Relaxed structures: Ga4SbAs2P

In Ga4SbAs2P, every Ga atom was replaced by B, Al or In. Each began in the structure of Ga4SbAs2P, and the atoms and the lattice relaxed within its symmetry.

B4SbAs2P (P-42m), relaxed in PBE (VASP):
{"group": "P-42m", "cell": {"a": 4.873, "c": 4.856}, "sites": [["As", "2e", 0, 0.5, 0], ["B", "4n", 0.2329, 0.2329, 0.7518], ["P", "1c", 0, 0, 0.5], ["Sb", "1b", 0.5, 0.5, 0.5]]}

In4SbAs2P (P-42m), relaxed in PBE (VASP):
{"group": "P-42m", "cell": {"a": 6.253, "c": 6.227}, "sites": [["As", "2e", 0, 0.5, 0], ["In", "4n", 0.2376, 0.2376, 0.7532], ["P", "1c", 0, 0, 0.5], ["Sb", "1b", 0.5, 0.5, 0.5]]}

Al4SbAs2P (P-42m), held on the lattice of Ga4SbAs2P, relaxed in PBE (VASP):
{"group": "P-42m", "cell": {"a": 5.818, "c": 5.796}, "sites": [["Al", "4n", 0.2362, 0.2362, 0.754], ["As", "2e", 0, 0.5, 0], ["P", "1c", 0, 0, 0.5], ["Sb", "1b", 0.5, 0.5, 0.5]]}
